Relaxed structures: CSi7

A uniaxial stress strained CSi7 along [110]. Positive strain is tensile. The atoms and the rest of the lattice relaxed, so that the only stress is the imposed one.

CSi7 (P-4m2), -3% uniaxial strain along [110], relaxed in r2SCAN (VASP):
{"group": "C222", "cell": {"a": 5.005, "b": 5.203, "c": 10.513}, "sites": [["C", "2a", 0, 0, 0], ["Si", "2d", 0, 0, 0.5], ["Si", "4j", 0, 0.5, 0.2303], ["Si", "4k", 0.25, 0.25, 0.3648], ["Si", "4k", 0.25, 0.25, 0.9054]]}

CSi7 (P-4m2), -3% uniaxial strain along [110], relaxed in PBEsol (VASP):
{"group": "C222", "cell": {"a": 4.996, "b": 5.196, "c": 10.504}, "sites": [["C", "2a", 0, 0, 0], ["Si", "2d", 0, 0, 0.5], ["Si", "4j", 0, 0.5, 0.2292], ["Si", "4k", 0.25, 0.25, 0.3642], ["Si", "4k", 0.25, 0.25, 0.9074]]}

CSi7 (P-4m2), -1.5% uniaxial strain along [110], relaxed in r2SCAN (VASP):
{"group": "C222", "cell": {"a": 5.082, "b": 5.181, "c": 10.469}, "sites": [["C", "2a", 0, 0, 0], ["Si", "2d", 0, 0, 0.5], ["Si", "4j", 0, 0.5, 0.2303], ["Si", "4k", 0.25, 0.25, 0.3648], ["Si", "4k", 0.25, 0.25, 0.9052]]}

CSi7 (P-4m2), -1.5% uniaxial strain along [110], relaxed in PBEsol (VASP):
{"group": "C222", "cell": {"a": 5.073, "b": 5.173, "c": 10.456}, "sites": [["C", "2a", 0, 0, 0], ["Si", "2d", 0, 0, 0.5], ["Si", "4j", 0, 0.5, 0.2292], ["Si", "4k", 0.25, 0.25, 0.3642], ["Si", "4k", 0.25, 0.25, 0.9073]]}

CSi7 (P-4m2), +1.5% uniaxial strain along [110], relaxed in r2SCAN (VASP):
{"group": "C222", "cell": {"a": 5.142, "b": 5.237, "c": 10.387}, "sites": [["C", "2a", 0, 0, 0], ["Si", "2d", 0, 0, 0.5], ["Si", "4j", 0, 0.5, 0.2303], ["Si", "4k", 0.25, 0.25, 0.095], ["Si", "4k", 0.25, 0.25, 0.6352]]}

CSi7 (P-4m2), +1.5% uniaxial strain along [110], relaxed in PBEsol (VASP):
{"group": "C222", "cell": {"a": 5.129, "b": 5.227, "c": 10.367}, "sites": [["C", "2a", 0, 0, 0], ["Si", "2d", 0, 0, 0.5], ["Si", "4j", 0, 0.5, 0.2291], ["Si", "4k", 0.25, 0.25, 0.0929], ["Si", "4k", 0.25, 0.25, 0.6359]]}

CSi7 (P-4m2), +3% uniaxial strain along [110], relaxed in r2SCAN (VASP):
{"group": "C222", "cell": {"a": 5.124, "b": 5.315, "c": 10.349}, "sites": [["C", "2a", 0, 0, 0], ["Si", "2d", 0, 0, 0.5], ["Si", "4j", 0, 0.5, 0.2303], ["Si", "4k", 0.25, 0.25, 0.0951], ["Si", "4k", 0.25, 0.25, 0.6353]]}

CSi7 (P-4m2), +3% uniaxial strain along [110], relaxed in PBEsol (VASP):
{"group": "C222", "cell": {"a": 5.109, "b": 5.305, "c": 10.324}, "sites": [["C", "2a", 0, 0, 0], ["Si", "2d", 0, 0, 0.5], ["Si", "4j", 0, 0.5, 0.229], ["Si", "4k", 0.25, 0.25, 0.0928], ["Si", "4k", 0.25, 0.25, 0.636]]}

CSi7 (P-4m2), +3% uniaxial strain along [110], other dimensions held, relaxed in r2SCAN (VASP):
{"group": "C222", "cell": {"a": 5.16, "b": 5.315, "c": 10.428}, "sites": [["C", "2a", 0, 0, 0], ["Si", "2d", 0, 0, 0.5], ["Si", "4j", 0, 0.5, 0.2305], ["Si", "4k", 0.25, 0.25, 0.0956], ["Si", "4k", 0.25, 0.25, 0.6351]]}

CSi7 (P-4m2), +3% uniaxial strain along [110], other dimensions held, relaxed in PBEsol (VASP):
{"group": "C222", "cell": {"a": 5.15, "b": 5.305, "c": 10.41}, "sites": [["C", "2a", 0, 0, 0], ["Si", "2d", 0, 0, 0.5], ["Si", "4j", 0, 0.5, 0.2293], ["Si", "4k", 0.25, 0.25, 0.0935], ["Si", "4k", 0.25, 0.25, 0.6358]]}
